Relaxed structures: Au2Cu2In3Sn

Biaxial strain was applied to Au2Cu2In3Sn in the (010) plane. Positive strain is tensile. Indices refer to the conventional cell of the ordered crystal (Pmm2). The atoms and the rest of the lattice relaxed, so that the only stress is the imposed one.

Au2Cu2In3Sn (Pmm2), relaxed in r2SCAN (VASP):
{"group": "Pmm2", "cell": {"a": 3.71, "b": 4.175, "c": 10.142}, "sites": [["Au", "1a", 0, 0, 0.422], ["Au", "1c", 0.5, 0, 0.9249], ["Cu", "1b", 0, 0.5, 0.5828], ["Cu", "1d", 0.5, 0.5, 0.0862], ["In", "1a", 0, 0, 0.1426], ["In", "1b", 0, 0.5, 0.8459], ["In", "1c", 0.5, 0, 0.6472], ["Sn", "1d", 0.5, 0.5, 0.3485]]}

Au2Cu2In3Sn (Pmm2), relaxed in PBE (VASP):
{"group": "Pmm2", "cell": {"a": 3.774, "b": 4.166, "c": 10.382}, "sites": [["Au", "1a", 0, 0, 0.4218], ["Au", "1c", 0.5, 0, 0.9246], ["Cu", "1b", 0, 0.5, 0.584], ["Cu", "1d", 0.5, 0.5, 0.0869], ["In", "1a", 0, 0, 0.1426], ["In", "1b", 0, 0.5, 0.8455], ["In", "1c", 0.5, 0, 0.6472], ["Sn", "1d", 0.5, 0.5, 0.3473]]}

Au2Cu2In3Sn (Pmm2), -2% biaxial strain in the (010) plane, relaxed in r2SCAN (VASP):
{"group": "Pmm2", "cell": {"a": 3.636, "b": 4.297, "c": 9.937}, "sites": [["Au", "1a", 0, 0, 0.4233], ["Au", "1c", 0.5, 0, 0.9254], ["Cu", "1b", 0, 0.5, 0.5799], ["Cu", "1d", 0.5, 0.5, 0.0836], ["In", "1a", 0, 0, 0.1437], ["In", "1b", 0, 0.5, 0.8466], ["In", "1c", 0.5, 0, 0.6477], ["Sn", "1d", 0.5, 0.5, 0.3498]]}

Au2Cu2In3Sn (Pmm2), -2% biaxial strain in the (010) plane, relaxed in PBE (VASP):
{"group": "Pmm2", "cell": {"a": 3.698, "b": 4.31, "c": 10.174}, "sites": [["Au", "1a", 0, 0, 0.4232], ["Au", "1c", 0.5, 0, 0.9255], ["Cu", "1b", 0, 0.5, 0.5805], ["Cu", "1d", 0.5, 0.5, 0.0838], ["In", "1a", 0, 0, 0.1443], ["In", "1b", 0, 0.5, 0.846], ["In", "1c", 0.5, 0, 0.6477], ["Sn", "1d", 0.5, 0.5, 0.3489]]}

Au2Cu2In3Sn (Pmm2), -1% biaxial strain in the (010) plane, relaxed in r2SCAN (VASP):
{"group": "Pmm2", "cell": {"a": 3.673, "b": 4.24, "c": 10.039}, "sites": [["Au", "1a", 0, 0, 0.4226], ["Au", "1c", 0.5, 0, 0.9252], ["Cu", "1b", 0, 0.5, 0.5809], ["Cu", "1d", 0.5, 0.5, 0.0851], ["In", "1a", 0, 0, 0.1432], ["In", "1b", 0, 0.5, 0.8461], ["In", "1c", 0.5, 0, 0.6475], ["Sn", "1d", 0.5, 0.5, 0.3494]]}

Au2Cu2In3Sn (Pmm2), -1% biaxial strain in the (010) plane, relaxed in PBE (VASP):
{"group": "Pmm2", "cell": {"a": 3.736, "b": 4.241, "c": 10.278}, "sites": [["Au", "1a", 0, 0, 0.4225], ["Au", "1c", 0.5, 0, 0.9252], ["Cu", "1b", 0, 0.5, 0.582], ["Cu", "1d", 0.5, 0.5, 0.0854], ["In", "1a", 0, 0, 0.1436], ["In", "1b", 0, 0.5, 0.8457], ["In", "1c", 0.5, 0, 0.6474], ["Sn", "1d", 0.5, 0.5, 0.3483]]}

Au2Cu2In3Sn (Pmm2), +1% biaxial strain in the (010) plane, relaxed in r2SCAN (VASP):
{"group": "Pmm2", "cell": {"a": 3.747, "b": 4.107, "c": 10.242}, "sites": [["Au", "1a", 0, 0, 0.4213], ["Au", "1c", 0.5, 0, 0.9245], ["Cu", "1b", 0, 0.5, 0.5846], ["Cu", "1d", 0.5, 0.5, 0.0877], ["In", "1a", 0, 0, 0.1417], ["In", "1b", 0, 0.5, 0.8458], ["In", "1c", 0.5, 0, 0.6469], ["Sn", "1d", 0.5, 0.5, 0.3475]]}

Au2Cu2In3Sn (Pmm2), +1% biaxial strain in the (010) plane, relaxed in PBE (VASP):
{"group": "Pmm2", "cell": {"a": 3.811, "b": 4.102, "c": 10.485}, "sites": [["Au", "1a", 0, 0, 0.4213], ["Au", "1c", 0.5, 0, 0.9244], ["Cu", "1b", 0, 0.5, 0.5854], ["Cu", "1d", 0.5, 0.5, 0.0883], ["In", "1a", 0, 0, 0.1421], ["In", "1b", 0, 0.5, 0.8451], ["In", "1c", 0.5, 0, 0.6468], ["Sn", "1d", 0.5, 0.5, 0.3465]]}

Au2Cu2In3Sn (Pmm2), +2% biaxial strain in the (010) plane, relaxed in r2SCAN (VASP):
{"group": "Pmm2", "cell": {"a": 3.784, "b": 4.04, "c": 10.343}, "sites": [["Au", "1a", 0, 0, 0.4207], ["Au", "1c", 0.5, 0, 0.9244], ["Cu", "1b", 0, 0.5, 0.5859], ["Cu", "1d", 0.5, 0.5, 0.0895], ["In", "1a", 0, 0, 0.1413], ["In", "1b", 0, 0.5, 0.845], ["In", "1c", 0.5, 0, 0.6466], ["Sn", "1d", 0.5, 0.5, 0.3465]]}

Au2Cu2In3Sn (Pmm2), +2% biaxial strain in the (010) plane, relaxed in PBE (VASP):
{"group": "Pmm2", "cell": {"a": 3.849, "b": 4.042, "c": 10.589}, "sites": [["Au", "1a", 0, 0, 0.4211], ["Au", "1c", 0.5, 0, 0.9243], ["Cu", "1b", 0, 0.5, 0.5867], ["Cu", "1d", 0.5, 0.5, 0.0895], ["In", "1a", 0, 0, 0.1416], ["In", "1b", 0, 0.5, 0.8446], ["In", "1c", 0.5, 0, 0.6463], ["Sn", "1d", 0.5, 0.5, 0.3457]]}

Au2Cu2In3Sn (Pmm2), +2% biaxial strain in the (010) plane, other dimensions held, relaxed in r2SCAN (VASP):
{"group": "Pmm2", "cell": {"a": 3.784, "b": 4.176, "c": 10.343}, "sites": [["Au", "1a", 0, 0, 0.4217], ["Au", "1c", 0.5, 0, 0.9254], ["Cu", "1b", 0, 0.5, 0.5835], ["Cu", "1d", 0.5, 0.5, 0.0872], ["In", "1a", 0, 0, 0.1417], ["In", "1b", 0, 0.5, 0.8457], ["In", "1c", 0.5, 0, 0.6468], ["Sn", "1d", 0.5, 0.5, 0.348]]}

Au2Cu2In3Sn (Pmm2), +2% biaxial strain in the (010) plane, other dimensions held, relaxed in PBE (VASP):
{"group": "Pmm2", "cell": {"a": 3.849, "b": 4.166, "c": 10.589}, "sites": [["Au", "1a", 0, 0, 0.4217], ["Au", "1c", 0.5, 0, 0.9252], ["Cu", "1b", 0, 0.5, 0.5843], ["Cu", "1d", 0.5, 0.5, 0.0879], ["In", "1a", 0, 0, 0.1419], ["In", "1b", 0, 0.5, 0.8452], ["In", "1c", 0.5, 0, 0.6465], ["Sn", "1d", 0.5, 0.5, 0.3474]]}
